Relaxed structures: LaGdO2S

In LaGdO2S, every S atom was replaced by Se or Te. Each began in the structure of LaGdO2S, and the atoms and the lattice relaxed within its symmetry.

LaGdO2Se (P3m1), held on the lattice of LaGdO2S, spin-polarized, relaxed in PBE (VASP):
{"group": "P3m1", "cell": {"a": 3.971, "c": 6.816}, "sites": [["Gd", "1c", "2/3", "1/3", 0.713], ["La", "1b", "1/3", "2/3", 0.2854], ["O", "1b", "1/3", "2/3", 0.6335], ["O", "1c", "2/3", "1/3", 0.3793], ["Se", "1a", 0, 0, 0.9888]]}
